Tetragonal NbAl2Co from first principles

This crystal was modelled from NbAl3 (I4/mmm) by replacing 33.3% of the Al by Co in an ordered pattern.

Method
We optimised the atoms and lattice with plane-wave PBEsol in VASP, keeping the symmetry. We then ran r2SCAN (VASP) and rMS-RPBEl (VASP) on the result.

Computing times, on virtual CPUs of a shared AMD EPYC server
Method | k-points | One run
PBEsol (VASP) | 13×13×13 | 97 s on 12 CPUs
r2SCAN (VASP) | 13×13×13 | 13 min on 8 CPUs
rMS-RPBEl (VASP) | 13×13×13 | 16 min on 8 CPUs
One run is the wall time to compute the 4-atom cell from scratch, at fixed geometry with those k-points, plus any analysis of its bands, orbitals and charges, which differs between methods.

rMS-RPBEl is a regularised meta-GGA “made simple”, meant for molecules on metals. The density of states is a broadened average over interpolated bands, and can be 20% or more from the value at the Fermi level itself. The spins were started parallel.

Properties
Property | Method and value
Formation energy (eV/atom) | PBEsol gives −0.122
Spin moment per atom (μB) | PBEsol gives 0.18, r2SCAN gives 0.87, rMS-RPBEl gives 0.33
Volume per atom (Å³) | PBEsol gives 14.28
Density of states within 0.4 eV of E_F (states/eV per atom) | PBEsol gives 1.09, r2SCAN gives 0.63, rMS-RPBEl gives 0.93

It has no band gap in PBEsol, and the states at the Fermi level are mainly Co d and Nb d. RPA@PBEsol in the program VASP has no result, as its orbitals don't keep the cell's spin state.

Stability
In PBEsol an antiparallel order lies 39 meV per Co atom lower.

Structure
data_NbAl2Co
_symmetry_space_group_name_H-M 'I4/mmm'
_symmetry_Int_Tables_number 139
_cell_length_a 3.807
_cell_length_b 3.807
_cell_length_c 7.885
_cell_angle_alpha 90
_cell_angle_beta 90
_cell_angle_gamma 90
loop_
_atom_site_label
_atom_site_fract_x
_atom_site_fract_y
_atom_site_fract_z
Co1 0 0 0.5
Al1 0 0.5 0.25
Nb1 0 0 0